Hexagonal EuCo6Ga6 from first principles

The starting structure is that of TbCo6Ge6 (P6/mmm), with Tb replaced by Eu, and Ge replaced by Ga.

Method
VASP relaxed the atoms and the lattice in PBE+U, with PBE PAW potentials (Co, Ga_d, Eu), a 520 eV cutoff, Gaussian smearing of 0.1 eV, U = 6 eV on Eu f and 6×6×3 k-points along the computed cell's own vectors. The spins are collinear and spin–orbit coupling is left out, so no moment has an orbital part. An atom's moment is the part within a sphere round it, so the atoms' moments needn't add up to the cell's. In a test, such moments on V to Ni lay typically 0.2 to 0.4 μB from measured ordered moments. In a test, a search of spin orders like the one below ended with antiparallel spins for three in four known antiferromagnets, and with parallel ones for seven in eight ferromagnets.

Computing times, on virtual CPUs of a shared server
Method | k-points | Work | Runs | Total CPU time
PBE+U (VASP) | 6×6×3 | 1 cell of 13 atoms, relaxed | 6 | 7.6 h
A total includes any relaxation, mostly from another method's geometry, and further runs for band edges, spin states, other properties or references, whose cells and meshes can differ.

The PBE+U formation energy is against the pure elements, each relaxed by the same method, and has no fitted corrections. In a test on known compounds, such values lay typically 0.05 eV per atom from measured enthalpies, and over 0.18 in one case of ten. It doesn't show whether the crystal is stable against other compounds.

Structure
The crystal is hexagonal, P6/mmm (No. 191), with a = 5.077 Å, c = 8.202 Å. These and the sites are of the conventional cell, and the computed one has 13 atoms.

Element | Site | Position | Spin moment in PBE+U (μB)
Co | 6i | 0, 1/2, 0.2496 | −0.65
Ga | 2c | 1/3, 2/3, 0 | 0.03
Ga | 2d | 1/3, 2/3, 1/2 | 0.02
Ga | 2e | 0, 0, 0.3447 | 0.06
Eu | 1a | 0, 0, 0 | 6.70

Results
Property | Method and value
Net spin moment of the 13-atom cell | PBE+U gives 3.60 μB
Formation energy | PBE+U gives −0.199 eV/atom
Volume | PBE+U gives 14.08 Å³ per atom

In PBE+U the state given has antiparallel spins that don't cancel, and no gap or one of under 0.1 eV. Its spins started with sizes of 2.5 μB on Co and 7 μB on Eu. The crystal was first relaxed from a start with the spin of Eu opposed to those of the 3d metals, and two other patterns of signs were then tried at that geometry. The first state is the one given. The nearest other had parallel spins, with a net moment of 10.32 μB for this cell, and lay 9 meV per atom of Co or Eu above it. So small a difference leaves the true order open. The relaxation kept the symmetry of the atoms and their starting spins. Any distortions of under 0.02 Å were then averaged out.